Crystal record: NaY2CuS4 (Cmcm)

This crystal was built from KY2CuS4 (Cmcm) by replacing K by Na.

PBEsol: plane-wave DFT, gave the structure
r2SCANh: hybrid DFT, at the PBEsol geometry
PET-MAD-S 1.6: machine-learned potential, relaxed for itself

Computing times, on virtual CPUs of a shared Intel Xeon (Granite Rapids) server
Method | k-points | One run
PBEsol | 7×7×2 | 2.8 min on 1 CPU
r2SCAN+rVV10 | 7×7×2 | 78 s on 2 CPUs
r2SCANh | 4×4×1 | 6.2 min on 2 CPUs
PET-MAD-S 1.6 | n/a | under 1 s on 1 CPU
One run is the wall time to compute the 16-atom cell from scratch, at fixed geometry with those k-points, plus any analysis of its bands, orbitals and charges, which differs between methods.

The formation energy's elemental references include the S8 molecule.

Band gap (eV): PBEsol gives 0.85, r2SCANh gives 1.75
Formation energy (eV/atom): PBEsol gives −1.683, PET-MAD-S 1.6 gives −1.914
Volume per atom (Å³): PBEsol gives 20.90, PET-MAD-S 1.6 gives 21.69
Bulk modulus (GPa): PBEsol gives 57, PET-MAD-S 1.6 gives 55
Harmonic-mean electron mass (m_e): PBEsol gives 0.783
Harmonic-mean hole mass (m_e): PBEsol gives 0.64

In PBEsol the gap is indirect; the valence edge is mainly S p and Cu d; the conduction edge is mainly Y d.

At 0 K, PBEsol finds no imaginary vibration at the zone centre.

The crystal is orthorhombic (Cmcm). Its primitive cell in POSCAR format:
NaY2CuS4
1.0
1.9268 -6.4402 0
1.9268 6.4402 0
0 0 13.4713
S Na Cu Y
8 2 2 4
Direct
0 0 0.5
0 0 0
0.7302 0.2698 0.1167
0.2698 0.7302 0.8833
0.5568 0.4432 0.75
0.7302 0.2698 0.3833
0.4432 0.5568 0.25
0.2698 0.7302 0.6167
0.112 0.888 0.25
0.888 0.112 0.75
0.1581 0.8419 0.75
0.8419 0.1581 0.25
0.6348 0.3652 0.9348
0.3652 0.6348 0.4348
0.6348 0.3652 0.5652
0.3652 0.6348 0.0652

Na has 6 S at 2.91 to 3.04 Å.